HfMoN (Pm)

HfMoN was modelled from HfZrN (Pm; itself made from Hf2N by substitution) by replacing Zr by Mo.

Method
VASP relaxed the cell in r2SCAN, with PBE PAW potentials (N, Mo_sv, Hf_pv), a 520 eV cutoff, Gaussian smearing of 0.1 eV. A copy was also relaxed with the machine-learned potential PET-OMat-S.

Computing times, on virtual CPUs of a shared Intel Xeon server
Method | k-points | One run
r2SCAN (VASP) | 6×10×3 | not given
r2SCAN (GPAW) | 6×10×3 | 9.9 min on 8 CPUs
PET-OMat-S | n/a | under 1 s on 1 CPU
One run is the wall time to compute the 12-atom cell from scratch, at fixed geometry with those k-points, plus any analysis of its bands, orbitals and charges, which differs between methods.

The density of states is a broadened average over interpolated bands, and can be 20% or more from the value at the Fermi level itself.

Structure
The crystal is monoclinic (Pm). Its primitive cell in fractional coordinates:
a, b, c = 5.373, 3.075, 9.824 Å; α, β, γ = 90°, 91.08°, 90°
N 0.9941 0 0.0041
N 0.4823 0.5 0.2603
N 0.9922 0 0.4877
N 0.5085 0.5 0.7471
Mo 0.3203 0 0.1344
Mo 0.6581 0 0.3769
Mo 0.1639 0.5 0.3697
Mo 0.6816 0 0.8678
Hf 0.8175 0.5 0.1287
Hf 0.3476 0 0.6146
Hf 0.8467 0.5 0.6244
Hf 0.1871 0.5 0.8844

Stability
At 0 K, PET-OMat-S finds no imaginary vibration in a supercell of 48 atoms.

Properties
Formation energy (eV/atom): r2SCAN gives −0.936, PET-OMat-S gives −0.866
Volume per atom (Å³): r2SCAN gives 13.52, PET-OMat-S gives 13.65
Bulk modulus (GPa): PET-OMat-S gives 223
Density of states within 0.4 eV of E_F (states/eV per atom): r2SCAN gives 0.46

It has no band gap in r2SCAN, and the states at the Fermi level are mainly Mo d and Hf d.